Relaxed structures: Mn3WP2As2

Biaxial strain was applied to Mn3WP2As2 in the (001) plane. Positive strain is tensile. Indices refer to the conventional cell of the ordered crystal (Pm). The atoms and the rest of the lattice relaxed, so that the only stress is the imposed one.

Mn3WP2As2 (Pm), +1.2% biaxial strain in the (001) plane, spin-polarized, relaxed in PBEsol:
{"group": "Pm", "cell": {"a": 5.579, "b": 3.275, "c": 5.949, "beta": 90.02}, "sites": [["As", "1a", 0.1879, 0, 0.4163], ["As", "1b", 0.2926, 0.5, 0.9385], ["Mn", "1a", 0.9932, 0, 0.8073], ["Mn", "1b", 0.5105, 0.5, 0.3063], ["Mn", "1b", 0.9753, 0.5, 0.1936], ["P", "1a", 0.7018, 0, 0.0801], ["P", "1b", 0.8189, 0.5, 0.5677], ["W", "1a", 0.5198, 0, 0.69]]}

Mn3WP2As2 (Pm), +2.4% biaxial strain in the (001) plane, spin-polarized, relaxed in PBEsol:
{"group": "Pm", "cell": {"a": 5.645, "b": 3.314, "c": 5.89, "beta": 90.02}, "sites": [["As", "1a", 0.1888, 0, 0.5849], ["As", "1b", 0.2906, 0.5, 0.0641], ["Mn", "1a", 0.9932, 0, 0.1922], ["Mn", "1b", 0.511, 0.5, 0.6933], ["Mn", "1b", 0.9748, 0.5, 0.8071], ["P", "1a", 0.7036, 0, 0.9183], ["P", "1b", 0.8175, 0.5, 0.4301], ["W", "1a", 0.5206, 0, 0.31]]}

Mn3WP2As2 (Pm), +3.6% biaxial strain in the (001) plane, spin-polarized, relaxed in PBEsol:
{"group": "Pm", "cell": {"a": 5.712, "b": 3.353, "c": 5.83, "beta": 90.04}, "sites": [["As", "1a", 0.1899, 0, 0.5862], ["As", "1b", 0.2883, 0.5, 0.0671], ["Mn", "1a", 0.9933, 0, 0.1917], ["Mn", "1b", 0.5112, 0.5, 0.6931], ["Mn", "1b", 0.9743, 0.5, 0.8079], ["P", "1a", 0.7058, 0, 0.9165], ["P", "1b", 0.8159, 0.5, 0.4279], ["W", "1a", 0.5213, 0, 0.3097]]}

Mn3WP2As2 (Pm), +3.6% biaxial strain in the (001) plane, other dimensions held, spin-polarized, relaxed in PBEsol:
{"group": "Pm", "cell": {"a": 5.712, "b": 3.353, "c": 6.007, "beta": 90.09}, "sites": [["As", "1a", 0.1922, 0, 0.4154], ["As", "1b", 0.2893, 0.5, 0.9349], ["Mn", "1a", 0.9918, 0, 0.8066], ["Mn", "1b", 0.5133, 0.5, 0.3061], ["Mn", "1b", 0.9761, 0.5, 0.1936], ["P", "1a", 0.7061, 0, 0.0804], ["P", "1b", 0.8121, 0.5, 0.5717], ["W", "1a", 0.519, 0, 0.6914]]}
